Relaxed structures: CsClF

Films of CsClF with (110) faces were cut to different thicknesses. Each has the bulk's composition, and bare surfaces. Indices refer to the conventional cell of the ordered crystal (I4/mmm). The in-plane lattice was held at the bulk's, and all atoms relaxed.

The (110) surface of CsClF (I4/mmm), 6.0 Å film, relaxed in HSE06:
12
Lattice="6.0754 0 0 -3.0377 9.6466 0 0 0 15.9928" pbc="T T F"
Cl 0 1.025 6.461
Cs 3.038 3.275 6.474
Cs 0 6.372 6.474
Cl 3.038 8.621 6.461
F 0 3.503 6.65
F 3.038 6.144 6.65
F 3.038 3.503 9.343
F 0 6.144 9.343
Cl 3.038 1.025 9.532
Cs 0 3.275 9.519
Cs 3.038 6.372 9.519
Cl 0 8.621 9.532

The (110) surface of CsClF (I4/mmm), 6.0 Å film, relaxed in PBEsol:
12
Lattice="5.9855 0 0 -2.9928 9.3291 0 0 0 15.9928" pbc="T T F"
Cl 0 1.06 6.521
Cs 2.993 3.083 6.497
Cs 0 6.246 6.497
Cl 2.993 8.269 6.521
F 0 3.414 6.658
F 2.993 5.915 6.658
F 2.993 3.414 9.335
F 0 5.915 9.335
Cl 2.993 1.06 9.472
Cs 0 3.083 9.495
Cs 2.993 6.246 9.495
Cl 0 8.269 9.472

The (110) surface of CsClF (I4/mmm), 6.0 Å film, relaxed in r2SCAN:
12
Lattice="6.0197 0 0 -3.0098 9.5189 0 0 0 15.9928" pbc="T T F"
Cl 0 1.055 6.53
Cs 3.01 3.179 6.473
Cs 0 6.34 6.473
Cl 3.01 8.464 6.53
F 0 3.47 6.652
F 3.01 6.049 6.652
F 3.01 3.47 9.341
F 0 6.049 9.341
Cl 3.01 1.055 9.463
Cs 0 3.179 9.52
Cs 3.01 6.34 9.52
Cl 0 8.464 9.463

The (110) surface of CsClF (I4/mmm), 9.0 Å film, relaxed in HSE06:
18
Lattice="6.0754 0 0 -3.0377 9.6466 0 0 0 18.9856" pbc="T T F"
Cl 0 1.026 6.371
Cl 3.038 8.621 6.371
Cs 3.038 3.291 6.49
Cs 0 6.356 6.49
F 0 3.51 6.56
F 3.038 6.137 6.56
Cl 3.038 1.024 9.493
Cs 0 3.176 9.493
F 3.038 3.477 9.493
F 0 6.17 9.493
Cs 3.038 6.47 9.493
Cl 0 8.623 9.493
F 0 3.51 12.426
F 3.038 6.137 12.426
Cs 3.038 3.291 12.496
Cs 0 6.356 12.496
Cl 0 1.026 12.615
Cl 3.038 8.621 12.615

The (110) surface of CsClF (I4/mmm), 9.0 Å film, relaxed in PBEsol:
18
Lattice="5.9855 0 0 -2.9928 9.3291 0 0 0 18.9856" pbc="T T F"
Cl 0 1.062 6.454
Cs 2.993 3.1 6.536
Cs 0 6.229 6.536
Cl 2.993 8.267 6.454
F 0 3.417 6.594
F 2.993 5.912 6.594
Cl 2.993 1.056 9.493
Cs 0 2.997 9.493
F 2.993 3.397 9.493
F 0 5.932 9.493
Cs 2.993 6.333 9.493
Cl 0 8.273 9.493
Cs 2.993 3.1 12.45
F 0 3.417 12.392
F 2.993 5.912 12.392
Cs 0 6.229 12.45
Cl 0 1.062 12.532
Cl 2.993 8.267 12.532

The (110) surface of CsClF (I4/mmm), 9.0 Å film, relaxed in r2SCAN:
18
Lattice="6.0197 0 0 -3.0098 9.5189 0 0 0 18.9856" pbc="T T F"
Cl 0 1.056 6.445
Cl 3.01 8.463 6.445
Cs 3.01 3.191 6.509
Cs 0 6.328 6.509
F 0 3.474 6.569
F 3.01 6.045 6.569
Cl 3.01 1.051 9.493
Cs 0 3.097 9.493
F 3.01 3.453 9.493
F 0 6.066 9.493
Cs 3.01 6.422 9.493
Cl 0 8.468 9.493
F 0 3.474 12.416
F 3.01 6.045 12.416
Cl 0 1.056 12.541
Cs 3.01 3.191 12.477
Cs 0 6.328 12.477
Cl 3.01 8.463 12.541

The (110) surface of CsClF (I4/mmm), 12.0 Å film, relaxed in HSE06:
24
Lattice="6.0754 0 0 -3.0377 9.6466 0 0 0 21.9784" pbc="T T F"
Cl 0 1.026 6.376
Cl 3.038 8.621 6.376
Cs 3.038 3.291 6.452
Cs 0 6.356 6.452
F 0 3.507 6.563
F 3.038 6.14 6.563
Cl 3.038 1.024 9.426
F 3.038 3.481 9.414
F 0 6.166 9.414
Cl 0 8.623 9.426
Cs 0 3.207 9.489
Cs 3.038 6.44 9.489
Cs 3.038 3.207 12.49
Cs 0 6.44 12.49
Cl 0 1.024 12.552
F 0 3.481 12.565
F 3.038 6.166 12.565
Cl 3.038 8.623 12.552
F 3.038 3.507 15.416
F 0 6.14 15.416
Cs 0 3.291 15.526
Cs 3.038 6.356 15.526
Cl 3.038 1.026 15.603
Cl 0 8.621 15.603

The (110) surface of CsClF (I4/mmm), 12.0 Å film, relaxed in PBEsol:
24
Lattice="5.9855 0 0 -2.9928 9.3291 0 0 0 21.9784" pbc="T T F"
Cl 0 1.062 6.483
Cs 2.993 3.1 6.518
Cs 0 6.229 6.518
Cl 2.993 8.268 6.483
F 0 3.416 6.62
F 2.993 5.913 6.62
F 2.993 3.398 9.44
F 0 5.931 9.44
Cl 2.993 1.056 9.45
Cs 0 3.025 9.512
Cs 2.993 6.304 9.512
Cl 0 8.273 9.45
Cl 0 1.056 12.528
Cs 2.993 3.025 12.467
F 0 3.398 12.539
F 2.993 5.931 12.539
Cs 0 6.304 12.467
Cl 2.993 8.273 12.528
F 2.993 3.416 15.359
F 0 5.913 15.359
Cl 2.993 1.062 15.495
Cs 0 3.1 15.461
Cs 2.993 6.229 15.461
Cl 0 8.268 15.495

The (110) surface of CsClF (I4/mmm), 12.0 Å film, relaxed in r2SCAN:
24
Lattice="6.0197 0 0 -3.0098 9.5189 0 0 0 21.9784" pbc="T T F"
Cl 0 1.056 6.473
Cs 3.01 3.193 6.483
Cs 0 6.326 6.483
Cl 3.01 8.463 6.473
F 0 3.471 6.59
F 3.01 6.048 6.59
Cl 3.01 1.051 9.437
F 3.01 3.455 9.423
F 0 6.064 9.423
Cl 0 8.468 9.437
Cs 0 3.122 9.51
Cs 3.01 6.397 9.51
Cl 0 1.051 12.542
Cs 3.01 3.122 12.469
Cs 0 6.397 12.469
Cl 3.01 8.468 12.542
F 0 3.455 12.555
F 3.01 6.064 12.555
F 3.01 3.471 15.389
F 0 6.048 15.389
Cl 3.01 1.056 15.506
Cs 0 3.193 15.496
Cs 3.01 6.326 15.496
Cl 0 8.463 15.506
